Computed properties of Li2H2PCl (Pm)

This crystal was modelled from Ag2H2PCl (Pm; itself made from NaOH by substitution) by replacing Ag by Li.

How was it computed?
GPAW relaxed the cell in PBE+D3(BJ), with GPAW's PBE PAW data sets, plane waves to 550 eV, Gaussian smearing of 0.1 eV, D3(BJ) dispersion.

Computing times, on virtual CPUs of a shared server
Method | k-points | One run
PBE+D3(BJ) (GPAW) | 10×8×6 | 95 s on 2 CPUs
One run is the wall time to compute the 6-atom cell from scratch, at fixed geometry with those k-points, plus any analysis of its bands, orbitals and charges, which differs between methods.

An atom moved by 1.1 Å as the cell relaxed, so its bonds may not be those that it was built with. The cell's proportions changed by 52% as it relaxed. A machine-learned potential finds that this structure, once disturbed, distorts and gains at least 85 meV per atom. The density of states is a broadened average over interpolated bands, and can be 20% or more from the value at the Fermi level itself. The orbitals' densities at the program's own Fermi level add up to more than the PBE+D3(BJ) density of states. Two such values in three are over 10% too low, and some by half. The formation energy's elemental references include orthorhombic P.

Where are the atoms?
The crystal is monoclinic (Pm). Its primitive cell in POSCAR format:
Li2H2PCl
1.0
0 0.3366 3.6629
-3.4264 0 0
0 -6.0081 4.3782
H P Cl Li
2 1 1 2
Direct
0.6795 0 0.5685
0.2066 0.5 0.664
0.6434 0.5 0.6111
0.5966 0 0.1473
0.8502 0 0.7978
0.0238 0.5 0.2113

What does the calculation predict?
Method | Formation energy (eV/atom) | Volume per atom (Å³) | Density of states at E_F (states/eV per atom)
PBE+D3(BJ) | −0.676 | 13.41 | 0.05

It has no band gap in PBE+D3(BJ), and the states at the Fermi level are mainly P p.